Relaxed structures: Mg5Rh6Sn

One point defect at a time was put into Mg5Rh6Sn: Rh vacancy (next to 6 Mg and 2 Sn); C interstitial. The perfect cell has 36 atoms. Its lattice was held, and the atoms relaxed.

Mg5Rh6Sn (C2/m), relaxed in r2SCAN:
{"group": "C2/m", "cell": {"a": 4.399, "b": 13.178, "c": 6.211, "beta": 90.0}, "sites": [["Mg", "2a", 0, 0, 0], ["Mg", "4g", 0, 0.3339, 0], ["Mg", "4h", 0, 0.3301, 0.5], ["Rh", "4i", 0.0001, 0.5, 0.7486], ["Rh", "8j", 0, 0.1659, 0.2492], ["Sn", "2c", 0, 0, 0.5]]}

Mg5Rh6Sn (C2/m), relaxed in PBEsol:
{"group": "C2/m", "cell": {"a": 4.385, "b": 13.139, "c": 6.196, "beta": 90.0}, "sites": [["Mg", "2a", 0, 0, 0], ["Mg", "4g", 0, 0.3338, 0], ["Mg", "4h", 0, 0.33, 0.5], ["Rh", "4i", 0.0001, 0.5, 0.2518], ["Rh", "8j", 0, 0.1658, 0.7508], ["Sn", "2c", 0, 0, 0.5]]}

A neutral Rh vacancy (next to 6 Mg and 2 Sn) in Mg5Rh6Sn (C2/m), 36-atom cell, relaxed in r2SCAN:
35
Lattice="-4.3985 0 6.2113 2.1993 -6.5892 6.2113 2.1993 6.5892 6.2113" pbc="T T T"
Sn 0.044 0 3.073
Rh -2.192 0 4.59
Rh -0.001 -2.151 4.665
Rh -0.001 2.151 4.665
Mg -2.194 -2.177 6.215
Mg 2.199 -2.192 6.212
Mg -4.36 0 6.219
Mg -0.05 0 6.245
Mg -2.194 2.177 6.215
Mg 2.199 2.192 6.212
Rh 2.194 -4.41 7.76
Rh 0.007 -2.178 7.773
Rh 2.172 0 7.793
Rh 0.007 2.178 7.773
Rh 2.194 4.41 7.76
Mg -0.002 -4.346 9.315
Mg -2.204 -2.219 9.312
Mg 2.207 -2.246 9.336
Sn -0.031 0 9.315
Mg -2.204 2.219 9.312
Mg 2.207 2.246 9.336
Mg -0.002 4.346 9.315
Rh -2.183 -4.411 10.884
Rh -0.016 -2.179 10.867
Rh -2.208 0 10.883
Rh 2.204 0 10.863
Rh -0.016 2.179 10.867
Rh -2.183 4.411 10.884
Mg 2.193 -2.198 12.407
Mg 0.005 0 12.435
Mg 2.193 2.198 12.407
Rh -0.001 -2.21 13.973
Rh 2.224 0 13.958
Rh -0.001 2.21 13.973
Sn -0.005 0 15.508

A neutral Rh vacancy (next to 6 Mg and 2 Sn) in Mg5Rh6Sn (C2/m), 36-atom cell, relaxed in PBEsol:
35
Lattice="-4.3851 0 6.1957 2.1926 -6.5694 6.1957 2.1926 6.5694 6.1957" pbc="T T T"
Sn 0.047 0 3.06
Rh -2.184 0 4.568
Rh -0.002 -2.14 4.653
Rh -0.002 2.14 4.653
Mg -2.186 -2.163 6.204
Mg 2.193 -2.186 6.196
Mg -4.339 0 6.206
Mg -0.058 0 6.235
Mg -2.186 2.163 6.204
Mg 2.193 2.186 6.196
Rh 2.182 -4.392 7.74
Rh 2.182 4.392 7.74
Rh 0.013 -2.174 7.755
Rh 2.163 0 7.774
Rh 0.013 2.174 7.755
Mg -0.003 -4.332 9.291
Mg -2.198 -2.207 9.284
Mg 2.202 -2.24 9.315
Sn -0.032 0 9.295
Mg -2.198 2.207 9.284
Mg 2.202 2.24 9.315
Mg -0.003 4.332 9.291
Rh -0.017 -2.173 10.84
Rh 2.199 0 10.836
Rh -0.017 2.173 10.84
Rh -2.174 -4.399 10.856
Rh -2.205 0 10.859
Rh -2.174 4.399 10.856
Mg 2.185 -2.193 12.374
Mg 0.004 0 12.404
Mg 2.185 2.193 12.374
Rh -0.001 -2.203 13.937
Rh 2.219 0 13.924
Rh -0.001 2.203 13.937
Sn -0.006 0 15.467

A neutral C interstitial in Mg5Rh6Sn (C2/m), 36-atom cell, relaxed in r2SCAN:
{"group": "P-1", "cell": {"a": 7.611, "b": 9.318, "c": 9.318, "alpha": 90.0, "beta": 114.05, "gamma": 114.05}, "sites": [["C", "1b", 0, 0, 0.5], ["Mg", "1g", 0, 0.5, 0.5], ["Mg", "2i", 0.0121, 0.1688, 0.8364], ["Mg", "2i", 0.1607, 0.66, 0.0026], ["Mg", "2i", 0.2236, 0.0052, 0.7145], ["Mg", "2i", 0.3301, 0.4936, 0.8279], ["Mg", "2i", 0.3326, 0.1691, 0.1689], ["Mg", "2i", 0.3392, 0.833, 0.5045], ["Mg", "2i", 0.4947, 0.6703, 0.3279], ["Rh", "2i", 0.0746, 0.2292, 0.5724], ["Rh", "2i", 0.0811, 0.5875, 0.2537], ["Rh", "2i", 0.0824, 0.9139, 0.9227], ["Rh", "2i", 0.2268, 0.0762, 0.4212], ["Rh", "2i", 0.2516, 0.7426, 0.7532], ["Rh", "2i", 0.2531, 0.4177, 0.0828], ["Rh", "2i", 0.397, 0.916, 0.2469], ["Rh", "2i", 0.4173, 0.5808, 0.5821], ["Rh", "2i", 0.4305, 0.2581, 0.9279], ["Sn", "1d", 0.5, 0, 0], ["Sn", "2i", 0.1652, 0.3377, 0.3279]]}

A neutral C interstitial in Mg5Rh6Sn (C2/m), 36-atom cell, relaxed in PBEsol:
{"group": "P-1", "cell": {"a": 7.591, "b": 9.293, "c": 9.293, "alpha": 89.98, "beta": 65.93, "gamma": 65.93}, "sites": [["C", "1c", 0, 0.5, 0], ["Mg", "1a", 0, 0, 0], ["Mg", "2i", 0.0133, 0.3311, 0.6637], ["Mg", "2i", 0.16, 0.8405, 0.4976], ["Mg", "2i", 0.2241, 0.4943, 0.7854], ["Mg", "2i", 0.3293, 0.0072, 0.673], ["Mg", "2i", 0.3327, 0.3308, 0.3307], ["Mg", "2i", 0.3399, 0.6665, 0.9949], ["Mg", "2i", 0.4953, 0.8291, 0.1722], ["Rh", "2i", 0.074, 0.271, 0.9284], ["Rh", "2i", 0.0817, 0.9121, 0.2459], ["Rh", "2i", 0.0825, 0.5863, 0.5769], ["Rh", "2i", 0.2263, 0.4239, 0.0791], ["Rh", "2i", 0.2515, 0.7577, 0.7466], ["Rh", "2i", 0.2537, 0.0822, 0.4171], ["Rh", "2i", 0.3955, 0.5845, 0.2536], ["Rh", "2i", 0.4174, 0.9195, 0.9183], ["Rh", "2i", 0.4319, 0.2412, 0.5709], ["Sn", "1h", 0.5, 0.5, 0.5], ["Sn", "2i", 0.1648, 0.1625, 0.1724]]}
